Computed properties of KCuP (P63/mmc)

This crystal was built from KZnP (P63/mmc) by replacing Zn by Cu.

Method
Structure relaxed by r2SCAN in the program VASP. Relaxed separately: PBEsol (Quantum ESPRESSO), the machine-learned potential PET-OMAD-S and PBEsol+D3 (GPAW).

Computing times, on virtual CPUs of a shared Intel Xeon server
Method | k-points | One run
r2SCAN (VASP) | 10×10×4 | not given
r2SCAN (GPAW) | 10×10×4 | 4.1 min on 4 CPUs
PBEsol (Quantum ESPRESSO) | 10×10×4 | not given
PBEsol+D3 (GPAW) | 10×10×4 | 2.9 min on 2 CPUs
rSCAN (GPAW) | 10×10×4 | 6.2 min on 2 CPUs
HSE06 (VASP) | 6×6×2 | not given
PET-OMAD-S | n/a | under 1 s on 1 CPU
One run is the wall time to compute the 6-atom cell from scratch, at fixed geometry with those k-points, plus any analysis of its bands, orbitals and charges, which differs between methods.

The formation energy's elemental references include orthorhombic P. The density of states is a broadened average over interpolated bands, and can be 20% or more from the value at the Fermi level itself.

Structure
The crystal is hexagonal, P63/mmc (No. 194), with a = 3.879 Å, c = 10.388 Å. Its sites are P 2c (1/3, 2/3, 1/4); K 2a (0, 0, 0); Cu 2d (2/3, 1/3, 1/4).

Properties
Property | r2SCAN | PBEsol | PET-OMAD-S | PBEsol+D3
Formation energy (eV/atom) | −0.316 | −0.227 | −0.230 | −0.217
Volume per atom (Å³) | 22.56 | 22.07 | 22.04 | 21.79
Bulk modulus (GPa) | n/a | n/a | 45 | n/a
Density of states at E_F (states/eV per atom) | 0.62 | 0.63 | n/a | 0.63

It has no band gap in r2SCAN, and the states at the Fermi level are mainly Cu d and P p.

Stability
At 0 K, PET-OMAD-S finds no imaginary vibration in a supercell of 24 atoms.